Relaxed structures: NbWAlC

In NbWAlC, one Al atom in 8 was replaced by Cd or Pb. All runs used one cell of 32 atoms, in which the atoms and the lattice relaxed.

Cd substituting for Al in NbWAlC (P63mc), 1 in 8, relaxed in r2SCAN (VASP):
{"group": "P3m1", "cell": {"a": 6.132, "c": 13.758}, "sites": [["Al", "1c", "2/3", "1/3", 0.7458], ["Al", "3d", 0.0049, 0.5024, 0.2459], ["Al", "3d", 0.1668, 0.3335, 0.7462], ["C", "1b", "1/3", "2/3", 0.0001], ["C", "1b", "1/3", "2/3", 0.5064], ["C", "3d", 0.3342, 0.1671, 0.506], ["C", "3d", 0.3343, 0.1671, 0.0021], ["Cd", "1a", 0, 0, 0.2479], ["Nb", "1a", 0, 0, 0.9089], ["Nb", "1c", "2/3", "1/3", 0.4117], ["Nb", "3d", 0.1675, 0.3349, 0.415], ["Nb", "3d", 0.5003, 0.0007, 0.9088], ["W", "1a", 0, 0, 0.5912], ["W", "1c", "2/3", "1/3", 0.0893], ["W", "3d", 0.1691, 0.3383, 0.0848], ["W", "3d", 0.5002, 0.0003, 0.5907]]}

Cd substituting for Al in NbWAlC (P63mc), 1 in 8, relaxed in PBEsol (VASP):
{"group": "P3m1", "cell": {"a": 6.104, "c": 13.708}, "sites": [["Al", "1c", "2/3", "1/3", 0.7463], ["Al", "3d", 0.0033, 0.5017, 0.2464], ["Al", "3d", 0.1666, 0.3332, 0.7466], ["C", "1b", "1/3", "2/3", 0.0001], ["C", "1b", "1/3", "2/3", 0.5058], ["C", "3d", 0.3341, 0.167, 0.5055], ["C", "3d", 0.3342, 0.1671, 0.0018], ["Cd", "1a", 0, 0, 0.248], ["Nb", "1a", 0, 0, 0.9097], ["Nb", "1c", "2/3", "1/3", 0.4125], ["Nb", "3d", 0.1674, 0.3348, 0.4151], ["Nb", "3d", 0.5003, 0.0005, 0.9096], ["W", "1a", 0, 0, 0.5903], ["W", "1c", "2/3", "1/3", 0.0883], ["W", "3d", 0.1687, 0.3375, 0.0847], ["W", "3d", 0.5001, 0.0002, 0.5901]]}

Pb substituting for Al in NbWAlC (P63mc), 1 in 8, relaxed in r2SCAN (VASP):
{"group": "P3m1", "cell": {"a": 6.15, "c": 13.742}, "sites": [["Al", "1c", "2/3", "1/3", 0.7461], ["Al", "3d", 0.0048, 0.5024, 0.2453], ["Al", "3d", 0.1663, 0.3326, 0.7462], ["C", "1b", "1/3", "2/3", 0.0004], ["C", "1b", "1/3", "2/3", 0.5074], ["C", "3d", 0.3343, 0.1672, 0.5062], ["C", "3d", 0.3348, 0.1674, 0.0019], ["Nb", "1a", 0, 0, 0.9089], ["Nb", "1c", "2/3", "1/3", 0.4107], ["Nb", "3d", 0.168, 0.3359, 0.4147], ["Nb", "3d", 0.5006, 0.0011, 0.9087], ["Pb", "1a", 0, 0, 0.2481], ["W", "1a", 0, 0, 0.5913], ["W", "1c", "2/3", "1/3", 0.0899], ["W", "3d", 0.1688, 0.3377, 0.0847], ["W", "3d", 0.5008, 0.0016, 0.5912]]}

Pb substituting for Al in NbWAlC (P63mc), 1 in 8, relaxed in PBEsol (VASP):
{"group": "P3m1", "cell": {"a": 6.127, "c": 13.681}, "sites": [["Al", "1c", "2/3", "1/3", 0.7465], ["Al", "3d", 0.0032, 0.5016, 0.2458], ["Al", "3d", 0.1661, 0.3322, 0.7465], ["C", "1b", "1/3", "2/3", 0.0002], ["C", "1b", "1/3", "2/3", 0.507], ["C", "3d", 0.3344, 0.1672, 0.5058], ["C", "3d", 0.3348, 0.1674, 0.0015], ["Nb", "1a", 0, 0, 0.9098], ["Nb", "1c", "2/3", "1/3", 0.4119], ["Nb", "3d", 0.1678, 0.3357, 0.4152], ["Nb", "3d", 0.5006, 0.0011, 0.9094], ["Pb", "1a", 0, 0, 0.2483], ["W", "1a", 0, 0, 0.5904], ["W", "1c", "2/3", "1/3", 0.0885], ["W", "3d", 0.1685, 0.3371, 0.0843], ["W", "3d", 0.5008, 0.0016, 0.5906]]}
